Relaxed structures: Ba2NCl

The amount of O in Ba2NCl was varied, by putting it in place of one Cl atom in cells of 28 and 16 atoms. In each cell the atoms and the lattice relaxed.

O substituting for Cl in Ba2NCl (R-3m), 14.3% O, spin-polarized, relaxed in r2SCAN:
28
Lattice="-4.1127 -4.9044 -7.4249 -2.054 6.0437 -7.3693 6.0819 -1.2365 -7.3692" pbc="T T T"
Ba -0.017 0.359 -16.601
N 1.993 1.473 -15.014
N -2.03 1.147 -14.911
N -0.101 -2.812 -14.567
Ba -2.002 -1.332 -13.461
Ba -3.997 2.287 -13.353
Ba 0.022 2.263 -13.437
Ba 4.017 2.371 -13.411
Ba 1.923 -1.869 -12.819
Cl -2.143 -3.697 -11.133
Cl -4.068 -0.107 -11.126
Cl -0.126 0.028 -11.087
Cl 4.015 0.101 -11.142
Cl -1.98 3.555 -11.093
Cl 2.022 3.533 -11.032
O 1.975 -3.43 -10.605
Ba 0.084 -2.505 -9.052
Ba 3.918 -2.426 -9.129
Ba 1.98 1.22 -8.794
Ba -0.061 4.872 -8.837
Ba -4.136 -2.391 -8.741
Ba -2.204 1.155 -8.696
N -3.939 -4.805 -7.36
N 1.934 -1.227 -7.431
N -0.04 2.418 -7.416
N -2.209 -1.23 -7.168
Ba 4.011 -0.242 -5.954
Ba -0.044 -0.122 -5.974

O substituting for Cl in Ba2NCl (R-3m), 14.3% O, spin-polarized, relaxed in PBEsol:
28
Lattice="-4.0466 -4.8399 -7.3505 -2.0306 5.9624 -7.289 5.999 -1.2324 -7.2954" pbc="T T T"
Ba -0.006 0.345 -16.445
N 1.973 1.462 -14.873
N -1.995 1.119 -14.765
N -0.099 -2.81 -14.403
Ba -1.98 -1.33 -13.318
Ba 0.017 2.221 -13.307
Ba 3.954 2.331 -13.265
Ba -3.933 2.248 -13.214
Ba 1.888 -1.87 -12.671
Cl -2.108 -3.654 -11.021
Cl -4.001 -0.105 -11.01
Cl -0.125 0.027 -10.976
Cl 3.954 0.099 -11.041
Cl -1.945 3.499 -10.98
Cl 1.992 3.473 -10.908
O 1.96 -3.384 -10.473
Ba 3.887 -2.389 -9.055
Ba 0.083 -2.468 -8.964
Ba -0.062 4.796 -8.754
Ba 1.96 1.194 -8.713
Ba -4.067 -2.359 -8.648
Ba -2.161 1.135 -8.6
N 1.897 -1.225 -7.366
N -3.862 -4.727 -7.281
N -0.043 2.385 -7.336
N -2.184 -1.207 -7.079
Ba 3.938 -0.271 -5.894
Ba -0.046 -0.123 -5.899

O substituting for Cl in Ba2NCl (R-3m), 25% O, spin-polarized, relaxed in r2SCAN:
16
Lattice="-4.0107 7.1727 0.0612 4.2058 7.2823 0.0012 -4.0239 2.3259 -7.3136" pbc="T T T"
N -3.983 2.428 -7.289
N -1.991 5.875 -7.289
N -3.801 9.478 -7.155
N -1.808 13.182 -7.226
Ba -5.808 10.636 -6.017
Ba -3.862 14.369 -5.906
Ba -3.941 6.974 -5.791
Ba -1.702 10.849 -5.79
Cl 0.032 4.831 -3.717
Cl 2.138 8.478 -3.716
Cl -1.903 8.381 -3.641
O -0.009 12.142 -2.751
Ba -2.225 5.888 -1.627
Ba 0.095 9.905 -1.626
Ba -0.006 2.429 -1.459
Ba 2.136 6.047 -1.547

O substituting for Cl in Ba2NCl (R-3m), 25% O, spin-polarized, relaxed in PBEsol:
16
Lattice="-4.0162 7.2239 0.1201 4.0185 7.2253 0.1203 -4.0171 2.2876 -7.105" pbc="T T T"
N -4.028 2.344 -7.075
N -2.042 5.877 -6.975
N -1.995 13.103 -6.853
Ba -5.92 10.591 -5.705
Ba -2.131 10.593 -5.703
Ba -4.027 14.246 -5.544
Ba -4.028 6.497 -5.108
Cl -6.008 8.382 -3.477
Cl -2.047 8.383 -3.476
Cl -4.027 11.955 -3.406
O -0.01 12.378 -2.759
Ba -0.01 9.933 -1.565
Ba -2.068 5.969 -1.384
Ba 2.044 5.97 -1.384
Ba -0.012 2.465 -1.308
N -0.008 7.555 -0.094
